Relaxed structures: Ru5PdGa6

Films of Ru5PdGa6 with (001) faces were cut to different thicknesses. Each has the bulk's composition, and bare surfaces. Indices refer to the conventional cell of the ordered crystal (Immm). On the cubic axes of the simpler crystal in which Ru and Pd aren't told apart, (001) is of the type {110}. The in-plane lattice was held at the bulk's, and all atoms relaxed.

Ru5PdGa6 (Immm), relaxed in PBEsol:
{"group": "Immm", "cell": {"a": 4.234, "b": 6.002, "c": 12.707}, "sites": [["Ga", "4h", 0, 0.2613, 0.5], ["Ga", "8l", 0, 0.2443, 0.1702], ["Pd", "2d", 0, 0.5, 0], ["Ru", "2a", 0, 0, 0], ["Ru", "4i", 0, 0, 0.3411], ["Ru", "4j", 0, 0.5, 0.3312]]}

The (001) surface of Ru5PdGa6 (Immm), 6.4 Å film, relaxed in r2SCAN:
12
Lattice="6.0246 0 0 0 4.2459 0 0 0 17.3244" pbc="T T F"
Ga 1.524 2.123 6.43
Ga 4.501 2.123 6.43
Ru 0 0 6.635
Ru 3.012 0 6.626
Ga 1.52 0 8.662
Ga 4.504 0 8.662
Pd 0 2.123 8.662
Ru 3.012 2.123 8.662
Ru 0 0 10.689
Ru 3.012 0 10.699
Ga 1.524 2.123 10.895
Ga 4.501 2.123 10.895

The (001) surface of Ru5PdGa6 (Immm), 6.4 Å film, relaxed in PBEsol:
12
Lattice="6.0024 0 0 0 4.2342 0 0 0 17.3244" pbc="T T F"
Ga 1.513 2.117 6.422
Ga 4.489 2.117 6.422
Ru 0 0 6.636
Ru 3.001 0 6.654
Ga 1.499 0 8.662
Ga 4.503 0 8.662
Pd 0 2.117 8.662
Ru 3.001 2.117 8.662
Ru 0 0 10.688
Ru 3.001 0 10.671
Ga 1.513 2.117 10.903
Ga 4.489 2.117 10.903

The (001) surface of Ru5PdGa6 (Immm), 12.7 Å film, relaxed in r2SCAN:
24
Lattice="6.0246 0 0 0 4.2459 0 0 0 23.6779" pbc="T T F"
Ga 1.516 2.123 6.416
Ga 4.508 2.123 6.416
Ru 0 0 6.645
Ru 3.012 0 6.585
Ga 1.562 0 8.644
Ga 4.463 0 8.644
Pd 0 2.123 8.677
Ru 3.012 2.123 8.703
Ru 0 0 10.69
Ru 3.012 0 10.803
Ga 1.543 2.123 10.82
Ga 4.482 2.123 10.82
Ga 1.47 0 12.858
Ga 4.555 0 12.858
Ru 0 2.123 12.875
Ru 3.012 2.123 12.988
Ru 0 0 14.975
Pd 3.012 0 15.001
Ga 1.451 2.123 15.034
Ga 4.574 2.123 15.034
Ru 3.012 2.123 17.033
Ru 0 2.123 17.093
Ga 1.496 0 17.262
Ga 4.528 0 17.262

The (001) surface of Ru5PdGa6 (Immm), 12.7 Å film, relaxed in PBEsol:
24
Lattice="6.0024 0 0 0 4.2342 0 0 0 23.6779" pbc="T T F"
Ga 1.508 2.117 6.412
Ga 4.495 2.117 6.412
Ru 3.001 0 6.623
Ru 0 0 6.661
Ga 1.543 0 8.663
Ga 4.459 0 8.663
Pd 0 2.117 8.683
Ru 3.001 2.117 8.708
Ru 0 0 10.713
Ru 3.001 0 10.803
Ga 1.531 2.117 10.811
Ga 4.471 2.117 10.811
Ga 1.47 0 12.866
Ga 4.532 0 12.866
Ru 0 2.117 12.874
Ru 3.001 2.117 12.965
Ru 0 0 14.97
Pd 3.001 0 14.995
Ga 1.458 2.117 15.015
Ga 4.544 2.117 15.015
Ru 3.001 2.117 17.017
Ru 0 2.117 17.055
Ga 1.493 0 17.266
Ga 4.509 0 17.266

The (001) surface of Ru5PdGa6 (Immm), 19.1 Å film, relaxed in r2SCAN:
36
Lattice="6.0246 0 0 0 4.2459 0 0 0 30.0314" pbc="T T F"
Ga 1.522 2.123 6.407
Ga 4.503 2.123 6.407
Ru 0 0 6.631
Ru 3.012 0 6.573
Ga 1.561 0 8.632
Ga 4.464 0 8.632
Pd 0 2.123 8.664
Ru 3.012 2.123 8.695
Ru 0 0 10.679
Ru 3.012 0 10.789
Ga 1.551 2.123 10.813
Ga 4.474 2.123 10.813
Ga 1.473 0 12.847
Ga 4.552 0 12.847
Ru 0 2.123 12.843
Ru 3.012 2.123 13.004
Ru 0 0 15.016
Pd 3.012 0 15.016
Ga 1.421 2.123 15.016
Ga 4.603 2.123 15.016
Ru 3.012 2.123 17.028
Ga 1.473 0 17.184
Ga 4.552 0 17.184
Ru 0 2.123 17.188
Ru 3.012 0 19.242
Ga 1.551 2.123 19.219
Ga 4.474 2.123 19.219
Ru 0 0 19.352
Ru 3.012 2.123 21.336
Ga 1.561 0 21.399
Ga 4.464 0 21.399
Pd 0 2.123 21.368
Ru 0 0 23.401
Ru 3.012 0 23.458
Ga 1.522 2.123 23.624
Ga 4.503 2.123 23.624

The (001) surface of Ru5PdGa6 (Immm), 19.1 Å film, relaxed in PBEsol:
36
Lattice="6.0024 0 0 0 4.2342 0 0 0 30.0314" pbc="T T F"
Ga 1.513 2.117 6.411
Ga 4.489 2.117 6.411
Ru 3.001 0 6.621
Ru 0 0 6.658
Ga 1.542 0 8.661
Ga 4.46 0 8.661
Pd 0 2.117 8.677
Ru 3.001 2.117 8.712
Ru 0 0 10.707
Ru 3.001 0 10.796
Ga 1.539 2.117 10.818
Ga 4.464 2.117 10.818
Ga 1.472 0 12.861
Ga 4.531 0 12.861
Ru 0 2.117 12.852
Ru 3.001 2.117 13.001
Ru 0 0 15.016
Pd 3.001 0 15.016
Ga 1.424 2.117 15.016
Ga 4.579 2.117 15.016
Ru 3.001 2.117 17.031
Ga 1.472 0 17.17
Ga 4.531 0 17.17
Ru 0 2.117 17.18
Ru 3.001 0 19.235
Ga 1.539 2.117 19.214
Ga 4.464 2.117 19.214
Ru 0 0 19.324
Ru 3.001 2.117 21.32
Ga 1.542 0 21.37
Ga 4.46 0 21.37
Pd 0 2.117 21.354
Ru 0 0 23.374
Ru 3.001 0 23.41
Ga 1.513 2.117 23.62
Ga 4.489 2.117 23.62
